Computed properties of Fe4AlGaO8 (F-43m)

Fe4AlGaO8 was derived from Fe2AlO4 (Imma) by replacing 50% of the Al by Ga in an ordered pattern.

PBEsol: plane-wave DFT (Quantum ESPRESSO), gave the structure
PBE+U: plane-wave DFT (VASP; U = 5.3 eV on Fe d), relaxed for itself
PET-OMat-S: machine-learned potential, relaxed for itself
rSCAN: meta-GGA DFT (VASP), at the PBEsol geometry

Computing times, on virtual CPUs of a shared server
Method | k-points | One run
PBEsol (Quantum ESPRESSO) | 8×8×8 | 3.4 min on 16 CPUs
PBE+U (VASP) | 8×8×8 | not given
rSCAN (VASP) | 8×8×8 | not given
PET-OMat-S | n/a | under 1 s on 1 CPU
One run is the wall time to compute the 14-atom cell from scratch, at fixed geometry with those k-points, plus any analysis of its bands, orbitals and charges, which differs between methods.

The density of states is a broadened average over interpolated bands, and can be 20% or more from the value at the Fermi level itself. PBEsol often misses the gap of magnetic compounds like this one. The spins were started parallel, and another order may lie lower.

Cubic, F-43m (No. 216), with a = 8.299 Å
O 16e (0.125, 0.125, 0.625), 16e (0.121, 0.121, 0.121)
Ga 4c (1/4, 1/4, 1/4)
Al 4b (0, 0, 1/2)
Fe 16e (0.127, 0.127, 0.873)

At 0 K, PET-OMat-S finds no imaginary vibration at the zone centre.

Property | Method and value
Formation energy (eV/atom) | PBEsol gives −1.641
Spin moment per atom (μB) | PBEsol gives 1.29, PBE+U gives 1.29, rSCAN gives 1.29
Volume per atom (Å³) | PBEsol gives 10.21, PBE+U gives 10.61, PET-OMat-S gives 10.57
Bulk modulus (GPa) | PET-OMat-S gives 144
Density of states within 0.4 eV of E_F (states/eV per atom) | PBEsol gives 0.40, PBE+U gives 0.30, rSCAN gives 0.35

It has no band gap in PBEsol, and the states at the Fermi level are mainly Fe d. In VASP, PBEsol gives a density of states within 0.4 eV of E_F of 0.47 states/eV per atom.